MnNbO3 (R3c)

The starting structure is that of CrVO3 (R3c), with Cr replaced by Mn, and V replaced by Nb.

VASP relaxed the atoms and the lattice in PBE+U, with PBE PAW potentials (O, Mn_pv, Nb_pv), a 520 eV cutoff, Gaussian smearing of 0.05 eV, U = 3.9 eV on Mn d and 5×5×5 k-points along the computed cell's own vectors. r2SCAN was run once at that geometry, with no U, from the same starting spins. The spins are collinear and spin–orbit coupling is left out, so no moment has an orbital part. An atom's moment is the part within a sphere round it, so the atoms' moments needn't add up to the cell's. In a test, such moments on V to Ni lay typically 0.2 to 0.4 μB from measured ordered moments. In a test, a search of spin orders like the one below ended with antiparallel spins for three in four known antiferromagnets, and with parallel ones for seven in eight ferromagnets.

Computing times, on virtual CPUs of a shared server
Method | k-points | Work | Runs | Total CPU time
PBE+U (VASP) | 5×5×5 | 1 cell of 10 atoms, relaxed | 6 | 24 min
r2SCAN (VASP) | 5×5×5 | 1 cell of 10 atoms, fixed geometry | 1 | 8.9 min
A total includes any relaxation, mostly from another method's geometry, and further runs for band edges, spin states, other properties or references, whose cells and meshes can differ.

In a metal, r2SCAN tends to overstate moments. The PBE+U formation energy is against the pure elements, each relaxed by the same method but with no U on Mn. It includes the fitted corrections of Wang et al. (2021) that the Materials Project uses: −0.687 eV for each O and −1.668 eV for each Mn. In a test on known compounds, such values lay typically 0.05 eV per atom from measured enthalpies, and over 0.18 in one case of ten. It doesn't show whether the crystal is stable against other compounds.

The crystal is trigonal (R3c). Its 10-atom cell in fractional coordinates:
a, b, c = 5.743, 5.743, 5.743 Å; α, β, γ = 55.88°, 55.88°, 55.88°
O 0.4249 0.7819 0.0297
O 0.0297 0.4249 0.7819
O 0.7819 0.0297 0.4249
O 0.9249 0.5297 0.2819
O 0.2819 0.9249 0.5297
O 0.5297 0.2819 0.9249
Mn 0.8618 0.8618 0.8618
Mn 0.3618 0.3618 0.3618
Nb 0.6516 0.6516 0.6516
Nb 0.1516 0.1516 0.1516

Spin moments in μB, in the same order of atoms:
PBE+U: 0.04 0.04 0.04 0.04 0.04 0.04 4.57 4.57 −0.80 −0.80
r2SCAN: 0.07 0.07 0.07 0.07 0.07 0.07 4.46 4.46 −0.81 −0.81

Property | Method and value
Net spin moment of the 10-atom cell | PBE+U gives 8.00 μB, r2SCAN gives 8.00 μB
Formation energy | PBE+U gives −2.497 eV/atom
Volume | PBE+U gives 12.12 Å³ per atom

In PBE+U the state given has antiparallel spins that don't cancel, and no gap or one of under 0.1 eV. Its spins started with sizes of 5 μB on Mn and 0.6 μB on Nb. The crystal was first relaxed from a start with parallel spins, and two other patterns of signs were then tried at that geometry. The first state is the one given. The nearest other had antiparallel spins that cancel, and lay 60 meV per atom of Mn or Nb above it. An order that wasn't tried may lie lower. The relaxation kept the symmetry of the atoms and their starting spins. Any distortions of under 0.02 Å were then averaged out.